Relaxed structures: AgGaTe2

A uniaxial stress strained AgGaTe2 along [110]. Positive strain is tensile. The atoms and the rest of the lattice relaxed, so that the only stress is the imposed one.

AgGaTe2 (I-42d), relaxed in optB88-vdW (CP2K):
{"group": "I-42d", "cell": {"a": 6.472, "c": 12.329}, "sites": [["Ag", "4a", 0, 0, 0], ["Ga", "4b", 0, 0, 0.5], ["Te", "8d", 0.2324, 0.75, 0.625]]}

AgGaTe2 (I-42d), -0.75% uniaxial strain along [110], relaxed in HSE06 (our DFT code):
{"group": "Fdd2", "cell": {"a": 8.954, "b": 9.021, "c": 12.202}, "sites": [["Ag", "8a", 0, 0, 0.0006], ["Ga", "8a", 0, 0, 0.5002], ["Te", "16b", 0.0102, 0.2395, 0.6246]]}

AgGaTe2 (I-42d), -0.75% uniaxial strain along [110], relaxed in PBEsol (our DFT code):
{"group": "Fdd2", "cell": {"a": 8.802, "b": 8.869, "c": 12.196}, "sites": [["Ag", "8a", 0, 0, 0.0006], ["Ga", "8a", 0, 0, 0.5002], ["Te", "16b", 0.0066, 0.2432, 0.6246]]}

AgGaTe2 (I-42d), -0.75% uniaxial strain along [110], relaxed in r2SCAN (our DFT code):
{"group": "Fdd2", "cell": {"a": 8.932, "b": 9.0, "c": 12.19}, "sites": [["Ag", "8a", 0, 0, 0.0007], ["Ga", "8a", 0, 0, 0.5001], ["Te", "16b", 0.0093, 0.2403, 0.6246]]}

AgGaTe2 (I-42d), -1.5% uniaxial strain along [110], relaxed in HSE06 (our DFT code):
{"group": "Fdd2", "cell": {"a": 8.887, "b": 9.021, "c": 12.259}, "sites": [["Ag", "8a", 0, 0, 0.0013], ["Ga", "8a", 0, 0, 0.5002], ["Te", "16b", 0.0098, 0.2395, 0.6242]]}

AgGaTe2 (I-42d), -1.5% uniaxial strain along [110], relaxed in PBEsol (our DFT code):
{"group": "Fdd2", "cell": {"a": 8.736, "b": 8.871, "c": 12.255}, "sites": [["Ag", "8a", 0, 0, 0.0013], ["Ga", "8a", 0, 0, 0.5003], ["Te", "16b", 0.0063, 0.2431, 0.6242]]}

AgGaTe2 (I-42d), -1.5% uniaxial strain along [110], relaxed in r2SCAN (our DFT code):
{"group": "Fdd2", "cell": {"a": 8.864, "b": 9.0, "c": 12.249}, "sites": [["Ag", "8a", 0, 0, 0.0015], ["Ga", "8a", 0, 0, 0.5001], ["Te", "16b", 0.0089, 0.2402, 0.6242]]}

AgGaTe2 (I-42d), -2.25% uniaxial strain along [110], relaxed in HSE06 (our DFT code):
{"group": "Fdd2", "cell": {"a": 8.819, "b": 9.022, "c": 12.315}, "sites": [["Ag", "8a", 0, 0, 0.002], ["Ga", "8a", 0, 0, 0.5003], ["Te", "16b", 0.0094, 0.2394, 0.6238]]}

AgGaTe2 (I-42d), -2.25% uniaxial strain along [110], relaxed in PBEsol (our DFT code):
{"group": "Fdd2", "cell": {"a": 8.669, "b": 8.873, "c": 12.313}, "sites": [["Ag", "8a", 0, 0, 0.0019], ["Ga", "8a", 0, 0, 0.5005], ["Te", "16b", 0.006, 0.243, 0.6238]]}

AgGaTe2 (I-42d), -2.25% uniaxial strain along [110], relaxed in r2SCAN (our DFT code):
{"group": "Fdd2", "cell": {"a": 8.797, "b": 9.001, "c": 12.308}, "sites": [["Ag", "8a", 0, 0, 0.0023], ["Ga", "8a", 0, 0, 0.5001], ["Te", "16b", 0.0085, 0.24, 0.6238]]}

AgGaTe2 (I-42d), -2.25% uniaxial strain along [110], relaxed in optB88-vdW (CP2K):
{"group": "Fdd2", "cell": {"a": 8.948, "b": 9.157, "c": 12.515}, "sites": [["Ag", "8a", 0, 0, 0.0023], ["Ga", "8a", 0, 0, 0.5001], ["Te", "16b", 0.0077, 0.2409, 0.6238]]}

AgGaTe2 (I-42d), -2.25% uniaxial strain along [110], other dimensions held, relaxed in HSE06 (our DFT code):
{"group": "Fdd2", "cell": {"a": 8.819, "b": 9.022, "c": 12.143}, "sites": [["Ag", "8a", 0, 0, 0.0021], ["Ga", "8a", 0, 0, 0.5003], ["Te", "16b", 0.0093, 0.2394, 0.6238]]}

AgGaTe2 (I-42d), -2.25% uniaxial strain along [110], other dimensions held, relaxed in PBEsol (our DFT code):
{"group": "Fdd2", "cell": {"a": 8.669, "b": 8.869, "c": 12.136}, "sites": [["Ag", "8a", 0, 0, 0.002], ["Ga", "8a", 0, 0, 0.5005], ["Te", "16b", 0.0061, 0.243, 0.6238]]}

AgGaTe2 (I-42d), -2.25% uniaxial strain along [110], other dimensions held, relaxed in r2SCAN (our DFT code):
{"group": "Fdd2", "cell": {"a": 8.797, "b": 8.999, "c": 12.13}, "sites": [["Ag", "8a", 0, 0, 0.0021], ["Ga", "8a", 0, 0, 0.5004], ["Te", "16b", 0.0086, 0.2402, 0.6238]]}
